Relaxed structures: Sr2Ir2InSi

In Sr2Ir2InSi, a fraction x of the In atoms was replaced by Cd. Every composition used one cell of 12 atoms with 2 of these sites, and the atoms and the lattice relaxed.

Sr2Ir2InSi (P4mm), relaxed in OFR2 (VASP):
{"group": "P4mm", "cell": {"a": 4.327, "c": 7.64}, "sites": [["In", "1b", 0.5, 0.5, 0.4879], ["Ir", "2c", 0, 0.5, 0.7006], ["Si", "1a", 0, 0, 0.8367], ["Sr", "1a", 0, 0, 0.3679], ["Sr", "1b", 0.5, 0.5, 0.9996]]}

Sr4Ir4CdInSi2 (I4mm), relaxed in PBEsol (our DFT code):
{"group": "I4mm", "cell": {"a": 6.108, "c": 15.232}, "sites": [["Cd", "2a", 0, 0, 0.234], ["In", "2a", 0, 0, 0.7487], ["Ir", "8c", 0.2444, 0.2444, 0.3509], ["Si", "4b", 0, 0.5, 0.417], ["Sr", "2a", 0, 0, 0.502], ["Sr", "2a", 0, 0, 0.997], ["Sr", "4b", 0, 0.5, 0.1872]]}

Sr4Ir4CdInSi2 (I4mm), relaxed in OFR2 (VASP):
{"group": "I4mm", "cell": {"a": 6.132, "c": 15.246}, "sites": [["Cd", "2a", 0, 0, 0.2341], ["In", "2a", 0, 0, 0.7492], ["Ir", "8c", 0.2448, 0.2448, 0.3507], ["Si", "4b", 0, 0.5, 0.4167], ["Sr", "2a", 0, 0, 0.5017], ["Sr", "2a", 0, 0, 0.997], ["Sr", "4b", 0, 0.5, 0.1875]]}

Sr4Ir4CdInSi2 (I4mm), relaxed in HSE06 (our DFT code):
{"group": "I4mm", "cell": {"a": 6.152, "c": 15.562}, "sites": [["Cd", "2a", 0, 0, 0.2383], ["In", "2a", 0, 0, 0.751], ["Ir", "8c", 0.2466, 0.2466, 0.3513], ["Si", "4b", 0, 0.5, 0.4124], ["Sr", "2a", 0, 0, 0.4997], ["Sr", "2a", 0, 0, 0.9962], ["Sr", "4b", 0, 0.5, 0.189]]}

Sr2Ir2CdSi (P4mm), relaxed in r2SCAN (our DFT code):
{"group": "P4mm", "cell": {"a": 4.376, "c": 7.688}, "sites": [["Cd", "1a", 0, 0, 0.4812], ["Ir", "2c", 0, 0.5, 0.7037], ["Si", "1b", 0.5, 0.5, 0.8256], ["Sr", "1a", 0, 0, 0.9935], ["Sr", "1b", 0.5, 0.5, 0.3857]]}

Sr2Ir2CdSi (P4mm), relaxed in PBEsol (our DFT code):
{"group": "P4mm", "cell": {"a": 4.331, "c": 7.59}, "sites": [["Cd", "1a", 0, 0, 0.4781], ["Ir", "2c", 0, 0.5, 0.7028], ["Si", "1b", 0.5, 0.5, 0.8314], ["Sr", "1a", 0, 0, 0.9965], ["Sr", "1b", 0.5, 0.5, 0.3817]]}

Sr2Ir2CdSi (P4mm), relaxed in OFR2 (VASP):
{"group": "P4mm", "cell": {"a": 4.349, "c": 7.584}, "sites": [["Cd", "1b", 0.5, 0.5, 0.4781], ["Ir", "2c", 0, 0.5, 0.7031], ["Si", "1a", 0, 0, 0.8312], ["Sr", "1a", 0, 0, 0.3816], ["Sr", "1b", 0.5, 0.5, 0.9963]]}

Sr2Ir2CdSi (P4mm), relaxed in HSE06 (our DFT code):
{"group": "P4mm", "cell": {"a": 4.372, "c": 7.75}, "sites": [["Cd", "1a", 0, 0, 0.4848], ["Ir", "2c", 0, 0.5, 0.7043], ["Si", "1b", 0.5, 0.5, 0.8208], ["Sr", "1a", 0, 0, 0.9924], ["Sr", "1b", 0.5, 0.5, 0.3868]]}
